Crystal record: NaAg2GaCl6 (R3)

NaAg2GaCl6 was built from NaAg2InCl6 (R3) by replacing In by Ga.

PBEsol: plane-wave DFT (GPAW), gave the structure
HSE06: hybrid DFT (VASP), at the PBEsol geometry
DD-PBE0: dielectric-dependent hybrid DFT (VASP), at the PBEsol geometry

Computing times, on virtual CPUs of a shared Intel Xeon server
Method | k-points | One run
PBEsol (GPAW) | 4×4×4 | 80 s on 2 CPUs
DD-PBE0 (VASP) | 3×3×3 | not given
HSE06 (VASP) | 3×3×3 | not given
One run is the wall time to compute the 10-atom cell from scratch, at fixed geometry with those k-points, plus any analysis of its bands, orbitals and charges, which differs between methods. One run of DD-PBE0 (VASP) leaves out the run for its permittivity.

DD-PBE0 is a dielectric-dependent global hybrid on PBE, whose share of exact exchange is 1/ε∞. By the cell's electronic permittivity in PBEsol, 1/ε∞ is 25.7%.

Property | Method and value
Band gap (eV) | PBEsol gives 1.78, HSE06 gives 3.43, DD-PBE0 gives 4.19
Formation energy (eV/atom) | PBEsol gives −0.993
Volume per atom (Å³) | PBEsol gives 22.28
Bulk modulus (GPa) | PBEsol gives 35
Harmonic-mean electron mass (m_e) | PBEsol gives 0.372
Shear modulus (GPa) | PBEsol gives 9
Debye temperature from elasticity (K) | PBEsol gives 182
Highest TO phonon at Γ (cm⁻¹) | PBEsol gives 286

In PBEsol the gap is direct; the valence edge is mainly Ag d and Cl p. The machine-learned potential MACE-MPA-0 has no result, as it relaxes the crystal to another structure.

At 0 K, PBEsol finds no imaginary vibration at the zone centre.

The crystal is trigonal (R3). Its primitive cell in POSCAR format:
NaAg2GaCl6
1.0
3.3157 1.9143 5.8495
-3.3157 1.9143 5.8495
0 -3.8287 5.8495
Na Cl Ag Ga
1 6 2 1
Direct
0.9994 0.9994 0.9994
0.1223 0.6963 0.4068
0.6963 0.4068 0.1223
0.4068 0.1223 0.6963
0.2577 0.5875 0.8536
0.5875 0.8536 0.2577
0.8536 0.2577 0.5875
0.7991 0.7991 0.7991
0.2819 0.2819 0.2819
0.49 0.49 0.49

Na has 6 Cl at 2.72 to 2.84 Å; Ga has 6 Cl at 2.38 to 2.39 Å; Ag has 6 Cl at 2.58 to 2.93 Å.